Trigonal IrAgCu2Co4 from first principles

IrAgCu2Co4 was modelled from IrAgCu2Al4 (P3m1; itself made from IrAl3 by substitution) by replacing Al by Co.

How was it computed?
We optimised the atoms and lattice with plane-wave r2SCAN in VASP, keeping the symmetry. For comparison we relaxed it with PBEsol (Quantum ESPRESSO) and the machine-learned potential MACE-MPA-0.

Computing times, on virtual CPUs of a shared Intel Xeon server
Method | k-points | One run
r2SCAN (VASP) | 11×11×5 | not given
r2SCAN (GPAW) | 11×11×5 | 19 min on 8 CPUs
PBEsol (Quantum ESPRESSO) | 11×11×5 | not given
mBEEF (VASP) | 11×11×5 | not given
MACE-MPA-0 | n/a | under 1 s on 1 CPU
One run is the wall time to compute the 8-atom cell from scratch, at fixed geometry with those k-points, plus any analysis of its bands, orbitals and charges, which differs between methods.

An atom moved by 1.3 Å as the cell relaxed, so its bonds may not be those that it was built with. The density of states is a broadened average over interpolated bands, and can be 20% or more from the value at the Fermi level itself. The spins were started parallel, and another order may lie lower.

Where are the atoms?
The crystal is trigonal (P3m1). Its primitive cell in POSCAR format:
IrAgCu2Co4
1.0
0 3.4758 2.0067
0 -3.4758 2.0067
7.599 0 0
Co Cu Ag Ir
4 2 1 1
Direct
0 0 0.8602
0.6667 0.3333 0.0146
0.6667 0.3333 0.3592
0.3333 0.6667 0.858
0 0 0.4888
0.3333 0.6667 0.5354
0.3333 0.6667 0.1952
0.6667 0.3333 0.6885

What is known of its stability?
At 0 K, MACE-MPA-0 finds no imaginary vibration in a supercell of 32 atoms. In r2SCAN it is unstable against its elements.

What does the calculation predict?
Property | r2SCAN | PBEsol | MACE-MPA-0
Formation energy (eV/atom) | 0.298 | 0.356 | 0.343
Spin moment per atom (μB) | 1.05 | 0.97 | n/a
Volume per atom (Å³) | 13.25 | 12.66 | 13.42
Bulk modulus (GPa) | n/a | n/a | 145
Density of states at E_F (states/eV per atom) | 0.56 | 0.74 | n/a

It has no band gap in r2SCAN, and the states at the Fermi level are mainly Co d.